Relaxed structures: BiSb3SeTe5

In BiSb3SeTe5, a fraction x of the Se atoms was replaced by S. Every composition used one cell of 20 atoms with 2 of these sites, and the atoms and the lattice relaxed.

BiSb3SeTe5 (P1), relaxed in PBE+D3(BJ) (VASP):
20
Lattice="-4.2611 -0.0001 0 -0.0001 -7.3804 0.0002 0.0003 2.4596 19.7374" pbc="T T T"
Sb -0.001 -4.913 1.704
Sb -2.131 -1.223 1.704
Te -2.131 -6.148 3.417
Te 0 -2.458 3.416
Te -2.131 -3.69 6.069
Te 0 0 6.069
Bi 0 -4.925 7.875
Bi -2.131 -1.235 7.875
Te 0 -2.46 9.96
Te -2.13 1.23 9.96
Sb -2.131 -3.686 11.927
Sb 0 0.004 11.927
Te 0 -4.921 13.638
Te -2.13 -1.231 13.638
Te 0.001 -2.463 16.27
Te -2.13 1.227 16.27
Sb -2.13 -3.698 17.988
Sb -4.26 -0.008 17.988
Se 0 -4.92 19.71
Se -2.13 -1.23 19.71

BiSb3STe5 (Cm), relaxed in PBE+D3(BJ) (VASP):
{"group": "Cm", "cell": {"a": 7.335, "b": 4.234, "c": 19.776, "beta": 97.08}, "sites": [["Bi", "2a", 0.3001, 0.5, 0.3978], ["S", "2a", 0.4994, 0.5, 0.9985], ["Sb", "2a", 0.1914, 0.5, 0.0794], ["Sb", "2a", 0.2013, 0, 0.6056], ["Sb", "2a", 0.3075, 0, 0.9182], ["Te", "2a", 0.0016, 0.5, 0.5047], ["Te", "2a", 0.1021, 0, 0.3053], ["Te", "2a", 0.1109, 0.5, 0.8302], ["Te", "2a", 0.388, 0, 0.167], ["Te", "2a", 0.3977, 0.5, 0.6933]]}
